Relaxed structures: HfNbCN

One point defect at a time was put into HfNbCN: C vacancy; N vacancy; B interstitial. The perfect cell has 28 atoms. Its lattice was held, and the atoms relaxed.

A neutral C vacancy in HfNbCN (R3m), 28-atom cell, relaxed in LDA (VASP):
{"group": "R3", "cell": {"a": 8.329, "c": 15.488}, "sites": [["C", "9b", 0.0488, 0.8088, 0.0965], ["C", "9b", 0.1439, 0.4259, 0.4295], ["Hf", "3a", 0, 0, 0.6799], ["Hf", "9b", 0.0473, 0.8019, 0.3421], ["Hf", "9b", 0.1422, 0.4287, 0.6806], ["N", "3a", 0, 0, 0.9284], ["N", "9b", 0.0474, 0.8095, 0.5947], ["N", "9b", 0.1431, 0.4287, 0.9285], ["Nb", "3a", 0, 0, 0.1765], ["Nb", "9b", 0.0492, 0.8114, 0.8424], ["Nb", "9b", 0.1346, 0.4186, 0.1807]]}

A neutral N vacancy in HfNbCN (R3m), 28-atom cell, relaxed in r2SCAN (VASP):
{"group": "R3", "cell": {"a": 8.421, "c": 15.692}, "sites": [["C", "3a", 0, 0, 0.8579], ["C", "9b", 0.0475, 0.8091, 0.524], ["C", "9b", 0.1428, 0.4293, 0.8588], ["Hf", "3a", 0, 0, 0.1092], ["Hf", "9b", 0.0469, 0.809, 0.7746], ["Hf", "9b", 0.1368, 0.4227, 0.1099], ["N", "9b", 0.049, 0.8105, 0.0245], ["N", "9b", 0.1427, 0.4284, 0.3576], ["Nb", "3a", 0, 0, 0.6045], ["Nb", "9b", 0.0486, 0.8012, 0.2698], ["Nb", "9b", 0.1447, 0.4291, 0.6046]]}

A neutral N vacancy in HfNbCN (R3m), 28-atom cell, relaxed in LDA (VASP):
{"group": "R3", "cell": {"a": 8.329, "c": 15.488}, "sites": [["C", "3a", 0, 0, 0.8584], ["C", "9b", 0.0476, 0.8092, 0.5245], ["C", "9b", 0.1428, 0.4294, 0.8592], ["Hf", "3a", 0, 0, 0.1087], ["Hf", "9b", 0.0469, 0.809, 0.7739], ["Hf", "9b", 0.1366, 0.4227, 0.1096], ["N", "9b", 0.0494, 0.8104, 0.0236], ["N", "9b", 0.1427, 0.428, 0.3569], ["Nb", "3a", 0, 0, 0.6053], ["Nb", "9b", 0.0487, 0.8009, 0.2702], ["Nb", "9b", 0.1439, 0.4293, 0.6056]]}

A neutral B interstitial in HfNbCN (R3m), 28-atom cell, relaxed in r2SCAN (VASP):
{"group": "R3", "cell": {"a": 8.421, "c": 15.692}, "sites": [["B", "3a", 0, 0, 0.3484], ["C", "3a", 0, 0, 0.9979], ["C", "9b", 0.0482, 0.8101, 0.6643], ["C", "9b", 0.1646, 0.4551, 0.9954], ["Hf", "3a", 0, 0, 0.2145], ["Hf", "9b", 0.0482, 0.8113, 0.9168], ["Hf", "9b", 0.1437, 0.4314, 0.2513], ["N", "3a", 0, 0, 0.5056], ["N", "9b", 0.0466, 0.7997, 0.1606], ["N", "9b", 0.1416, 0.4304, 0.5], ["Nb", "3a", 0, 0, 0.7454], ["Nb", "9b", 0.0557, 0.7967, 0.4168], ["Nb", "9b", 0.1366, 0.4249, 0.7414]]}

A neutral B interstitial in HfNbCN (R3m), 28-atom cell, relaxed in LDA (VASP):
{"group": "R3", "cell": {"a": 8.329, "c": 15.488}, "sites": [["B", "3a", 0, 0, 0.35], ["C", "3a", 0, 0, 0.9985], ["C", "9b", 0.0492, 0.8116, 0.6646], ["C", "9b", 0.1646, 0.455, 0.9965], ["Hf", "3a", 0, 0, 0.2157], ["Hf", "9b", 0.0476, 0.8105, 0.9162], ["Hf", "9b", 0.1437, 0.4301, 0.2499], ["N", "3a", 0, 0, 0.5034], ["N", "9b", 0.0461, 0.8009, 0.1596], ["N", "9b", 0.1416, 0.4317, 0.4992], ["Nb", "3a", 0, 0, 0.7459], ["Nb", "9b", 0.0563, 0.7967, 0.4179], ["Nb", "9b", 0.1365, 0.425, 0.7421]]}
